Computed properties of Ta4Mo2RuCo (R-3m)

The starting structure is that of Ta2MoRu (Fm-3m), with half of the Ru replaced by Co in one ordered arrangement.

The geometry is from PBEsol (VASP, 450 eV cutoff) under symmetry constraints. Single-point runs followed with r2SCAN (VASP). Values from the machine-learned potential MACE-MPA-0 follow a separate relaxation.

Computing times, on virtual CPUs of a shared server
Method | k-points | One run
PBEsol (VASP) | 10×10×10 | 4 min on 8 CPUs
r2SCAN (VASP) | 10×10×10 | 8 min on 16 CPUs
MACE-MPA-0 | n/a | under 1 s on 1 CPU
One run is the wall time to compute the 8-atom cell from scratch, at fixed geometry with those k-points, plus any analysis of its bands, orbitals and charges, which differs between methods.

The density of states is a broadened average over interpolated bands, and can be 20% or more from the value at the Fermi level itself. Bulk Ta4Mo2RuCo was computed with parallel spins. At its relaxed geometry under PBEsol, one antiparallel start ends about 65 meV per magnetic atom higher, and no other order was tried.

The crystal is trigonal (R-3m). Its primitive cell in POSCAR format:
Ta4Mo2RuCo
1.0
-2.2235 3.8512 0
-2.2235 -3.8512 0
2.2235 -1.2837 7.2529
Co Mo Ru Ta
1 2 1 4
Direct
0 0.5 0.5
0.5014 0.7507 0.2521
0.4986 0.2493 0.7479
0 0 0
0.7522 0.3761 0.1283
0.2515 0.1257 0.3772
0.7485 0.8743 0.6228
0.2478 0.6239 0.8717

Property | PBEsol | MACE-MPA-0 | r2SCAN
Formation energy (eV/atom) | −0.243 | −0.266 | n/a
Spin moment per atom (μB) | 0.15 | n/a | 0.16
Volume per atom (Å³) | 15.53 | 15.95 | n/a
Bulk modulus (GPa) | n/a | 274 | n/a
Density of states at E_F (states/eV per atom) | 0.48 | n/a | 0.33

It has no band gap in PBEsol.

At 0 K, MACE-MPA-0 finds no imaginary vibration in a supercell of 32 atoms.